Crystal record: Ta3NbNi8Cu4 (Fmm2)

This crystal was modelled from NbNi2Cu (Pmmn) by replacing 75% of the Nb by Ta in an ordered pattern.

The geometry is from r2SCAN (VASP, 500 eV cutoff) under symmetry constraints. Values from the machine-learned potential PET-OMat-S follow a separate relaxation.

Computing times, on virtual CPUs of a shared AMD EPYC server
Method | k-points | One run
r2SCAN (VASP) | 7×7×7 | 6.4 min on 16 CPUs
PET-OMat-S | n/a | under 1 s on 1 CPU
One run is the wall time to compute the 16-atom cell from scratch, at fixed geometry with those k-points, plus any analysis of its bands, orbitals and charges, which differs between methods.

The properties listed below are for a state with no moment on Ni. The density of states is a broadened average over interpolated bands, and can be 20% or more from the value at the Fermi level itself.

Property | r2SCAN | PET-OMat-S
Formation energy (eV/atom) | −0.194 | −0.204
Volume per atom (Å³) | 12.36 | 12.64
Bulk modulus (GPa) | n/a | 201
Density of states within 0.4 eV of E_F (states/eV per atom) | 0.55 | n/a

It has no band gap in r2SCAN.

At 0 K, PET-OMat-S finds no imaginary vibration at the zone centre.

The crystal is orthorhombic (Fmm2). Its primitive cell in extended XYZ format, in Å:
16
Lattice="-4.2992 0 -4.4185 4.2992 0 -4.4185 4.2992 -5.2062 0" pbc="T T T"
Ni 2.154 -1.294 -1.452
Ni 2.145 -1.294 -5.871
Ni 0 -1.313 -2.968
Ni 0 -1.31 -7.385
Ni 2.145 -3.912 -1.452
Ni 2.154 -3.912 -5.871
Ni 4.299 -3.896 -7.385
Ni 4.299 -3.893 -2.968
Cu -2.145 0 -3.572
Cu 2.145 0 -3.572
Cu 4.299 -2.603 -5.264
Cu 0 -2.603 -5.264
Ta 2.15 -2.603 -3.688
Ta 2.15 -2.603 -8.107
Ta 0 0 -5.15
Nb 0 0 -0.727